Crystal record: Na4SSe (Amm2)

Na4SSe was modelled from Ag4SSe (Pm; itself made from Ag2S by substitution) by replacing Ag by Na.

We optimised the atoms and lattice with plane-wave PBE in VASP, keeping the symmetry. We then ran the hybrid HSE03 (VASP) on the result. For comparison we relaxed it with r2SCAN+D3(BJ) (GPAW).

Computing times, on virtual CPUs of a shared server
Method | k-points | One run
PBE (VASP) | 3×6×6 | not given
r2SCAN+D3(BJ) (GPAW) | 3×6×6 | 2.3 min on 2 CPUs
r2SCAN (VASP) | 3×6×6 | not given
HSE03 (VASP) | 2×4×4 | not given
One run is the wall time to compute the 6-atom cell from scratch, at fixed geometry with those k-points, plus any analysis of its bands, orbitals and charges, which differs between methods.

An atom moved by 1.2 Å as the cell relaxed, so its bonds may not be those that it was built with. The cell's proportions changed by 25% as it relaxed. A machine-learned potential finds that this structure, once disturbed, distorts and gains at least 62 meV per atom. The relaxed crystal lies within 0.1 Å of the higher symmetry P-6m2. In a test of crystals so near a higher symmetry, about one in twenty had stopped over 1 meV per atom short of its minimum. The formation energy's elemental references include the S8 molecule.

Orthorhombic, Amm2 (No. 38), with a = 6.734 Å, b = 4.805 Å, c = 8.217 Å
S 2a (0, 0, 0.170)
Se 2b (1/2, 0, 0.831)
Na 2a (0, 0, 0.835), 2b (1/2, 0, 0.166), 4c (0.245, 0, 0.499)

At 0 K, PBE finds it unstable, with imaginary vibration at the zone centre (down to 76i cm⁻¹).

Band gap (eV): PBE gives 1.36, HSE03 gives 2.09, r2SCAN+D3(BJ) gives 2.23
Formation energy (eV/atom): PBE gives −0.969, r2SCAN+D3(BJ) gives −1.232
Volume per atom (Å³): PBE gives 22.15, r2SCAN+D3(BJ) gives 20.65
Harmonic-mean electron mass (m_e): PBE gives 0.199, r2SCAN+D3(BJ) gives 0.241
Harmonic-mean hole mass (m_e): PBE gives 0.47, r2SCAN+D3(BJ) gives 0.56

In PBE the gap is direct; the valence edge is mainly S p and Se p; the conduction edge is mainly Na s and S s. PBEsol+D3 in the program GPAW has no result, as it relaxes the parent to another structure. Local-orbital PBE+D3(BJ) in the program CP2K has no result, as it relaxes the parent to another structure.